Crystal record: Mo4Ir2PtAg (Pmm2)

The starting structure is that of MoPt (Pmma), with 1/2 of the Pt replaced by Ir and 1/4 of the Pt replaced by Ag in one ordered arrangement.

We optimised the atoms and lattice with plane-wave r2SCAN in VASP, keeping the symmetry. For comparison we relaxed it with the machine-learned potential SevenNet-0.

Computing times, on virtual CPUs of a shared Intel Xeon server
Method | k-points | One run
r2SCAN (VASP) | 15×9×4 | not given
r2SCAN (GPAW) | 15×9×4 | 5.1 min on 8 CPUs
r2SCAN-L (VASP) | 15×9×4 | not given
SCAN (VASP) | 15×9×4 | not given
SevenNet-0 | n/a | under 1 s on 1 CPU
One run is the wall time to compute the 8-atom cell from scratch, at fixed geometry with those k-points, plus any analysis of its bands, orbitals and charges, which differs between methods.

The density of states is a broadened average over interpolated bands, and can be 20% or more from the value at the Fermi level itself. The k-mesh alone can make changes of about 3% in the density of states, so its trend here is hardly resolved.

The crystal is orthorhombic (Pmm2). Its primitive cell in POSCAR format:
Mo4Ir2PtAg
1.0
-2.753 0 0
0 -4.4749 0
0 0 9.8287
Mo Ag Ir Pt
4 1 2 1
Direct
0 0 0.9228
0 0.5 0.5807
0 0 0.4127
0 0.5 0.0818
0.5 0 0.67
0.5 0.5 0.8355
0.5 0 0.1641
0.5 0.5 0.3323

Formation energy (eV/atom): r2SCAN gives −0.114, SevenNet-0 gives −0.165
Volume per atom (Å³): r2SCAN gives 15.14, SevenNet-0 gives 15.48
Bulk modulus (GPa): SevenNet-0 gives 280
Density of states at E_F (states/eV per atom): r2SCAN gives 0.55

It has no band gap in r2SCAN, and the states at the Fermi level are mainly Mo d.

At 0 K, SevenNet-0 finds it unstable, with imaginary vibration in a supercell of 64 atoms (down to 82i cm⁻¹).